Relaxed structures: CoCuSi4

Hydrostatic pressure was applied to CoCuSi4. The atoms and the lattice relaxed at each pressure.

CoCuSi4 (R-3m), at 2 GPa, relaxed in PBEsol (GPAW):
{"group": "R-3m", "cell": {"a": 3.838, "c": 18.733}, "sites": [["Co", "3b", 0, 0, 0.5], ["Cu", "3a", 0, 0, 0], ["Si", "6c", 0, 0, 0.1297], ["Si", "6c", 0, 0, 0.379]]}

CoCuSi4 (R-3m), at 4 GPa, relaxed in PBEsol (GPAW):
{"group": "R-3m", "cell": {"a": 3.823, "c": 18.646}, "sites": [["Co", "3b", 0, 0, 0.5], ["Cu", "3a", 0, 0, 0], ["Si", "6c", 0, 0, 0.1297], ["Si", "6c", 0, 0, 0.3789]]}

CoCuSi4 (R-3m), at 8 GPa, relaxed in PBEsol (GPAW):
{"group": "R-3m", "cell": {"a": 3.795, "c": 18.484}, "sites": [["Co", "3b", 0, 0, 0.5], ["Cu", "3a", 0, 0, 0], ["Si", "6c", 0, 0, 0.1296], ["Si", "6c", 0, 0, 0.3787]]}
